Relaxed structures: CuGaO2

In CuGaO2, every O atom was replaced by S or Se. Each began in the structure of CuGaO2, and the atoms and the lattice relaxed within its symmetry.

CuGaSe2 (P3m1), relaxed in PBEsol (VASP):
{"group": "P3m1", "cell": {"a": 3.95, "c": 6.452}, "sites": [["Cu", "1a", 0, 0, 0.9817], ["Ga", "1b", "1/3", "2/3", 0.5277], ["Se", "1a", 0, 0, 0.3594], ["Se", "1b", "1/3", "2/3", 0.8919]]}
